Relaxed structures: Pt3CuAl4

One point defect at a time was put into Pt3CuAl4: Al vacancy (next to 2 Cu and 5 Pt); Cu vacancy. The perfect cell has 32 atoms. Its lattice was held, and the atoms relaxed.

A neutral Al vacancy (next to 2 Cu and 5 Pt) in Pt3CuAl4 (R3), 32-atom cell, relaxed in r2SCAN:
31
Lattice="6.8517 -3.9558 2.8056 -6.8517 -3.9558 2.8056 0 -7.9117 -2.8056" pbc="T T T"
Al -0.66 -6.301 -1.828
Pt 1.059 -10.397 -0.966
Pt -2.713 -7.558 -0.973
Pt 1.644 -5.709 -0.987
Al -3.429 -9.882 -0.07
Al -0.011 -3.965 -0.076
Al 3.399 -9.81 -0.047
Cu 0.154 -7.869 0.17
Al 1.739 -12.126 0.936
Al -0.661 -10.215 0.944
Al -1.657 -6.172 0.935
Al -5.063 -12.065 0.996
Al -4.509 -7.337 0.967
Al 5.105 -6.179 0.963
Al 2.73 -4.387 0.959
Al -1.074 -1.375 0.966
Pt 1.059 -14.4 1.827
Pt -2.648 -11.526 1.818
Pt -2.377 -8.444 1.844
Pt 4.464 -8.444 1.817
Pt 0.689 -5.587 1.837
Pt 5.052 -3.757 1.83
Pt -1.809 -3.745 1.805
Pt 1.652 -9.779 1.865
Pt -6.138 -5.583 1.851
Al 0.034 -7.917 2.697
Cu -0.037 -11.875 2.933
Cu -3.435 -5.952 2.948
Cu 3.408 -5.97 2.925
Al 2.734 -8.275 3.685
Al -1.066 -5.349 3.741

A neutral Al vacancy (next to 2 Cu and 5 Pt) in Pt3CuAl4 (R3), 32-atom cell, relaxed in PBEsol:
31
Lattice="6.8439 -3.9513 2.7962 -6.8439 -3.9513 2.7962 0 -7.9026 -2.7962" pbc="T T T"
Al -0.659 -6.292 -1.82
Pt 1.053 -10.392 -0.968
Pt -2.712 -7.545 -0.971
Pt 1.646 -5.712 -0.977
Al -3.428 -9.871 -0.071
Al 3.393 -9.797 -0.05
Al -0.01 -3.961 -0.076
Cu 0.173 -7.856 0.174
Al 1.735 -12.114 0.933
Al -0.661 -10.199 0.94
Al -1.654 -6.167 0.932
Al -5.054 -12.056 0.996
Al -4.51 -7.33 0.965
Al 5.096 -6.172 0.963
Al 2.732 -4.385 0.959
Al -1.075 -1.37 0.965
Pt 1.051 -14.383 1.825
Pt -2.646 -11.506 1.813
Pt -2.378 -8.431 1.836
Pt 4.46 -8.437 1.811
Pt -6.13 -5.572 1.844
Pt 0.695 -5.588 1.829
Pt 5.05 -3.753 1.823
Pt -1.806 -3.744 1.799
Pt 1.65 -9.767 1.853
Al 0.033 -7.91 2.687
Cu -0.039 -11.858 2.924
Cu 3.403 -5.964 2.916
Cu -3.432 -5.948 2.936
Al 2.729 -8.259 3.666
Al -1.067 -5.341 3.727

A neutral Cu vacancy in Pt3CuAl4 (R3), 32-atom cell, relaxed in r2SCAN:
{"group": "R3", "cell": {"a": 13.703, "c": 8.417}, "sites": [["Al", "3a", 0, 0, 0.6469], ["Al", "9b", 0.047, 0.8576, 0.4457], ["Al", "9b", 0.0508, 0.3524, 0.4487], ["Al", "9b", 0.136, 0.1155, 0.1161], ["Al", "9b", 0.148, 0.6993, 0.4488], ["Al", "9b", 0.1672, 0.3346, 0.9894], ["Cu", "9b", 0.0016, 0.501, 0.3484], ["Pt", "9b", 0.0167, 0.6376, 0.8851], ["Pt", "9b", 0.0187, 0.1379, 0.8842], ["Pt", "9b", 0.0305, 0.2128, 0.2175], ["Pt", "9b", 0.1834, 0.4698, 0.218]]}

A neutral Cu vacancy in Pt3CuAl4 (R3), 32-atom cell, relaxed in PBEsol:
{"group": "R3", "cell": {"a": 13.688, "c": 8.389}, "sites": [["Al", "3a", 0, 0, 0.6465], ["Al", "9b", 0.0467, 0.858, 0.4454], ["Al", "9b", 0.0509, 0.3529, 0.4491], ["Al", "9b", 0.1358, 0.1153, 0.1168], ["Al", "9b", 0.1477, 0.699, 0.4489], ["Al", "9b", 0.1671, 0.3342, 0.989], ["Cu", "9b", 0.0016, 0.5012, 0.3484], ["Pt", "9b", 0.0163, 0.6372, 0.8849], ["Pt", "9b", 0.0183, 0.1372, 0.8842], ["Pt", "9b", 0.0307, 0.2132, 0.2174], ["Pt", "9b", 0.1828, 0.4692, 0.218]]}
